In8Se7S (Cm)

In8Se7S was modelled from Ga8Se7S (Cm; itself made from GaSe by substitution) by replacing Ga by In.

PBE+D3(BJ): plane-wave DFT, gave the structure
HSE06: hybrid DFT, at the PBE+D3(BJ) geometry
MACE-MPA-0+D3(BJ): machine-learned potential, relaxed for itself

Computing times, on virtual CPUs of a shared Intel Xeon (Granite Rapids) server
Method | k-points | One run
PBE+D3(BJ) | 6×4×6 | 4.5 min on 4 CPUs
r2SCAN+D4 | 6×4×6 | 6.5 min on 2 CPUs
HSE06 | 4×2×4 | 21 min on 8 CPUs
MACE-MPA-0+D3(BJ) | n/a | under 1 s on 1 CPU
One run is the wall time to compute the 16-atom cell from scratch, at fixed geometry with those k-points, plus any analysis of its bands, orbitals and charges, which differs between methods.

The formation energy's elemental references include the S8 molecule.

Property | Method and value
Band gap (eV) | PBE+D3(BJ) gives 0.34, HSE06 gives 1.06
Formation energy (eV/atom) | PBE+D3(BJ) gives −0.491, MACE-MPA-0+D3(BJ) gives −0.514
Volume per atom (Å³) | PBE+D3(BJ) gives 28.92, MACE-MPA-0+D3(BJ) gives 29.80
Bulk modulus (GPa) | MACE-MPA-0+D3(BJ) gives 27

In PBE+D3(BJ) the gap is direct; the valence edge is mainly Se p and In p; the conduction edge is mainly In s and Se p.

At 0 K, MACE-MPA-0+D3(BJ) finds no imaginary vibration in a supercell of 64 atoms.

The crystal is monoclinic (Cm). Its primitive cell in fractional coordinates:
a, b, c = 4.019, 6.956, 17.028 Å; α, β, γ = 101.78°, 96.78°, 90°
S 0.0774 0.4107 0.1549
In 0.9589 0.9598 0.9177
In 0.5437 0.5397 0.0873
In 0.2916 0.6244 0.5833
In 0.2073 0.5398 0.4145
In 0.4591 0.4579 0.9182
In 0.0432 0.0474 0.0865
In 0.7917 0.1253 0.5833
In 0.7073 0.0415 0.4146
Se 0.4202 0.7529 0.8403
Se 0.668 0.3353 0.336
Se 0.8309 0.4977 0.6618
Se 0.5819 0.9155 0.1639
Se 0.9197 0.2536 0.8394
Se 0.1685 0.8348 0.3369
Se 0.3307 0.9972 0.6614